Relaxed structures: CsGaO2

Hydrostatic pressure was applied to CsGaO2. The atoms and the lattice relaxed at each pressure.

CsGaO2 (Fd-3m), unstable to distortion according to a learned potential, relaxed in r2SCAN (VASP):
{"group": "Fd-3m", "origin": 2, "cell": {"a": 8.434}, "sites": [["Cs", "8b", 0.125, 0.125, 0.625], ["Ga", "8a", 0.125, 0.125, 0.125], ["O", "16c", 0, 0, 0]]}

CsGaO2 (Fd-3m), unstable to distortion according to a learned potential, relaxed in LDA (GPAW):
{"group": "Fd-3m", "origin": 2, "cell": {"a": 8.457}, "sites": [["Cs", "8b", 0.125, 0.125, 0.625], ["Ga", "8a", 0.125, 0.125, 0.125], ["O", "16c", 0, 0, 0]]}

CsGaO2 (Fd-3m), at 5 GPa, relaxed in r2SCAN (VASP):
{"group": "Fd-3m", "origin": 2, "cell": {"a": 8.296}, "sites": [["Cs", "8b", 0.125, 0.125, 0.625], ["Ga", "8a", 0.125, 0.125, 0.125], ["O", "16c", 0, 0, 0]]}

CsGaO2 (Fd-3m), at 5 GPa, relaxed in PBEsol (ABINIT):
{"group": "Fd-3m", "origin": 2, "cell": {"a": 8.254}, "sites": [["Cs", "8b", 0.125, 0.125, 0.625], ["Ga", "8a", 0.125, 0.125, 0.125], ["O", "16c", 0, 0, 0]]}

CsGaO2 (Fd-3m), at 5 GPa, relaxed in LDA (GPAW):
{"group": "Fd-3m", "origin": 2, "cell": {"a": 8.334}, "sites": [["Cs", "8b", 0.125, 0.125, 0.625], ["Ga", "8a", 0.125, 0.125, 0.125], ["O", "16c", 0, 0, 0]]}

CsGaO2 (Fd-3m), at 10 GPa, relaxed in r2SCAN (VASP):
{"group": "Fd-3m", "origin": 2, "cell": {"a": 8.184}, "sites": [["Cs", "8b", 0.125, 0.125, 0.625], ["Ga", "8a", 0.125, 0.125, 0.125], ["O", "16c", 0, 0, 0]]}

CsGaO2 (Fd-3m), at 10 GPa, relaxed in PBEsol (ABINIT):
{"group": "Fd-3m", "origin": 2, "cell": {"a": 8.14}, "sites": [["Cs", "8b", 0.125, 0.125, 0.625], ["Ga", "8a", 0.125, 0.125, 0.125], ["O", "16c", 0, 0, 0]]}

CsGaO2 (Fd-3m), at 10 GPa, relaxed in LDA (GPAW):
{"group": "Fd-3m", "origin": 2, "cell": {"a": 8.233}, "sites": [["Cs", "8b", 0.125, 0.125, 0.625], ["Ga", "8a", 0.125, 0.125, 0.125], ["O", "16c", 0, 0, 0]]}

CsGaO2 (Fd-3m), at 15 GPa, relaxed in r2SCAN (VASP):
{"group": "Fd-3m", "origin": 2, "cell": {"a": 8.089}, "sites": [["Cs", "8b", 0.125, 0.125, 0.625], ["Ga", "8a", 0.125, 0.125, 0.125], ["O", "16c", 0, 0, 0]]}

CsGaO2 (Fd-3m), at 15 GPa, relaxed in PBEsol (ABINIT):
{"group": "Fd-3m", "origin": 2, "cell": {"a": 8.043}, "sites": [["Cs", "8b", 0.125, 0.125, 0.625], ["Ga", "8a", 0.125, 0.125, 0.125], ["O", "16c", 0, 0, 0]]}

CsGaO2 (Fd-3m), at 15 GPa, relaxed in LDA (GPAW):
{"group": "Fd-3m", "origin": 2, "cell": {"a": 8.147}, "sites": [["Cs", "8b", 0.125, 0.125, 0.625], ["Ga", "8a", 0.125, 0.125, 0.125], ["O", "16c", 0, 0, 0]]}
